Relaxed structures: In3GaPAs3

One point defect at a time was put into In3GaPAs3: P vacancy; Ga vacancy; As-on-Ga antisite. The perfect cell has 32 atoms. Its lattice was held, and the atoms relaxed.

A neutral P vacancy in In3GaPAs3 (R3m), 32-atom cell, relaxed in PBEsol (VASP):
{"group": "R3m", "cell": {"a": 8.385, "c": 41.26}, "sites": [["As", "3a", 0, 0, 0.0052], ["As", "3a", 0, 0, 0.2485], ["As", "3a", 0, 0, 0.4985], ["As", "9b", 0.001, 0.5005, 0.0071], ["As", "9b", 0.0339, 0.517, 0.4953], ["As", "9b", 0.1669, 0.3339, 0.5856], ["Ga", "3a", 0, 0, 0.0644], ["Ga", "9b", 0.0221, 0.5111, 0.0672], ["In", "3a", 0, 0, 0.3143], ["In", "3a", 0, 0, 0.5618], ["In", "3a", 0, 0, 0.7843], ["In", "9b", 0.002, 0.501, 0.3163], ["In", "9b", 0.0066, 0.5033, 0.5596], ["In", "9b", 0.0106, 0.5053, 0.8118], ["P", "9b", 0.0019, 0.501, 0.7493]]}

A neutral Ga vacancy in In3GaPAs3 (R3m), 32-atom cell, relaxed in PBEsol (VASP):
{"group": "R3m", "cell": {"a": 8.385, "c": 41.26}, "sites": [["As", "3a", 0, 0, 0.5238], ["As", "3a", 0, 0, 0.7506], ["As", "3a", 0, 0, 0.999], ["As", "9b", 0.1668, 0.3336, 0.3302], ["As", "9b", 0.1683, 0.3366, 0.8368], ["As", "9b", 0.1697, 0.3394, 0.0866], ["Ga", "9b", 0.01, 0.505, 0.5631], ["In", "3a", 0, 0, 0.064], ["In", "3a", 0, 0, 0.3059], ["In", "3a", 0, 0, 0.8149], ["In", "9b", 0.0014, 0.5007, 0.0607], ["In", "9b", 0.1674, 0.3348, 0.6386], ["In", "9b", 0.1808, 0.3616, 0.1515], ["P", "3a", 0, 0, 0.2442], ["P", "9b", 0.1703, 0.3406, 0.577]]}

A neutral As-on-Ga antisite in In3GaPAs3 (R3m), 32-atom cell, spin-polarized, relaxed in PBEsol (VASP):
{"group": "R3m", "cell": {"a": 8.385, "c": 41.26}, "sites": [["As", "3a", 0, 0, 0.5068], ["As", "3a", 0, 0, 0.5674], ["As", "3a", 0, 0, 0.7503], ["As", "3a", 0, 0, 0.9998], ["As", "9b", 0.0001, 0.5001, 0.9974], ["As", "9b", 0.0024, 0.5012, 0.5042], ["As", "9b", 0.1686, 0.3372, 0.0853], ["Ga", "9b", 0.0029, 0.5014, 0.5635], ["In", "3a", 0, 0, 0.0636], ["In", "3a", 0, 0, 0.3075], ["In", "3a", 0, 0, 0.8137], ["In", "9b", 0.0006, 0.5003, 0.8157], ["In", "9b", 0.0007, 0.5003, 0.061], ["In", "9b", 0.1686, 0.3373, 0.6416], ["P", "3a", 0, 0, 0.2456], ["P", "9b", 0.1759, 0.3517, 0.5797]]}
